Computed properties of Sc2AgGa (P4/mmm)

Sc2AgGa was built from Sc2ZnGa (P4/mmm) by replacing Zn by Ag.

Our DFT code relaxed the cell in r2SCAN, with our DFT code's soft PAW datasets, plane waves to 500 eV, Gaussian smearing of 0.1 eV. A copy was also relaxed with PBEsol (our DFT code).

Computing times, on virtual CPUs of a shared AMD EPYC server
Method | k-points | One run
r2SCAN (our DFT code) | 8×8×12 | 26 s on 1 CPU
r2SCAN (VASP) | 8×8×12 | not given
PBEsol (our DFT code) | 8×8×12 | 22 s on 1 CPU
r2SCAN+rVV10 (VASP) | 8×8×12 | not given
HSE06 (our DFT code) | 7×7×10 | 29 s on 4 CPUs
One run is the wall time to compute the 4-atom cell from scratch, at fixed geometry with those k-points, plus any analysis of its bands, orbitals and charges, which differs between methods.

The plasma energy is the unscreened one, from the bands' slopes on the Fermi surface, which was sampled on a fine grid of its own, and not on the k-mesh. It is not the plasmon's energy, which is shifted by transitions between bands. Among metals that have been measured, Drude fits to optical data mostly come within 10% of such values for simple and noble metals. They are up to about 40% lower for transition metals and their compounds, and lower still for strongly correlated ones. The mean over directions is a root mean square. The product ρλ of resistivity and mean free path follows from the Fermi surface alone, which was sampled on a fine grid of its own, and not on the k-mesh. It assumes one mean free path λ for all electrons, and gives neither ρ nor λ by itself. The smaller it is, the less resistivity a thin film's or wire's surfaces add. As a guide to real films it is rough: among metals that have been measured, fits to resistivity against thickness match it for some, and are larger for most, at times tenfold. The mean over directions is a harmonic one.

The crystal is tetragonal (P4/mmm). Its primitive cell in fractional coordinates:
a, b, c = 4.797, 4.797, 3.375 Å; α, β, γ = 90°, 90°, 90°
Sc 0 0.5 0.5
Sc 0.5 0 0.5
Ag 0 0 0
Ga 0.5 0.5 0

At 0 K, PBEsol finds an imaginary vibration in a supercell of 720 atoms, which may only come from too few k-points, though SG4 in the program VASP finds no imaginary vibration at the zone centre.

Property | r2SCAN | PBEsol
Formation energy (eV/atom) | −0.498 | −0.491
Volume per atom (Å³) | 19.41 | 18.89
Drude plasma energy (mean over directions), in eV | 4.36 | 4.21
Resistivity times mean free path, ρλ (mean over directions), in 10⁻¹⁶ Ω m² | 12.4 | 11.5

It has no band gap in r2SCAN, and the states at the Fermi level are mainly Sc d. It has none in HSE06 either.